Computed properties of Cd7STe6 (R-3m)

Cd7STe6 was built from Pb7STe6 (R-3m; itself made from PbTe by substitution) by replacing Pb by Cd.

Method
We optimised the atoms and lattice with plane-wave r2SCAN in our DFT code, keeping the symmetry. For comparison we relaxed it with PBEsol (our DFT code) and the machine-learned potential PET-OMAD-S.

Computing times, on virtual CPUs of a shared AMD EPYC server
Method | k-points | One run
r2SCAN (our DFT code) | 9×9×9 | 4.1 min on 4 CPUs
r2SCAN (VASP) | 9×9×9 | not given
PBEsol (our DFT code) | 9×9×9 | 2.1 min on 2 CPUs
MGGAC (VASP) | 9×9×9 | not given
r2SCAN+rVV10+SOC (our DFT code) | 9×9×9 | 6.4 min on 12 CPUs
HSE06 (our DFT code) | 5×5×5 | 3.1 min on 12 CPUs
PET-OMAD-S | n/a | under 1 s on 1 CPU
One run is the wall time to compute the 14-atom cell from scratch, at fixed geometry with those k-points, plus any analysis of its bands, orbitals and charges, which differs between methods.

A machine-learned potential finds that this structure, once disturbed, distorts and gains at least 62 meV per atom. The formation energy's elemental references include the S8 molecule. The density of states is a broadened average over interpolated bands, and can be 20% or more from the value at the Fermi level itself.

Structure
data_Cd7STe6
_symmetry_space_group_name_H-M 'R-3m'
_symmetry_Int_Tables_number 166
_cell_length_a 4.229
_cell_length_b 4.229
_cell_length_c 73.062
_cell_angle_alpha 90
_cell_angle_beta 90
_cell_angle_gamma 120
loop_
_atom_site_label
_atom_site_fract_x
_atom_site_fract_y
_atom_site_fract_z
S1 0 0 0.5
Te1 0 0 0.3578
Te2 0 0 0.0734
Te3 0 0 0.2111
Cd1 0 0 0.2843
Cd2 0 0 0.4314
Cd3 0 0 0.1468
Cd4 0 0 0

Stability
At 0 K, PBEsol finds it unstable, with imaginary vibration at the zone centre (down to 31i cm⁻¹).

Properties
Method | Formation energy (eV/atom) | Volume per atom (Å³) | Bulk modulus (GPa) | Density of states within 0.4 eV of E_F (states/eV per atom)
r2SCAN | −0.424 | 26.95 | n/a | 0.34
PBEsol | −0.282 | 25.87 | 59 | 0.38
PET-OMAD-S | −0.283 | 25.85 | 55 | n/a

It has no band gap in r2SCAN, and the states at the Fermi level are mainly Te p. With 12×12×12 k-points in place of 9×9×9, r2SCAN gives a density of states within 0.4 eV of E_F of 0.37 states/eV per atom.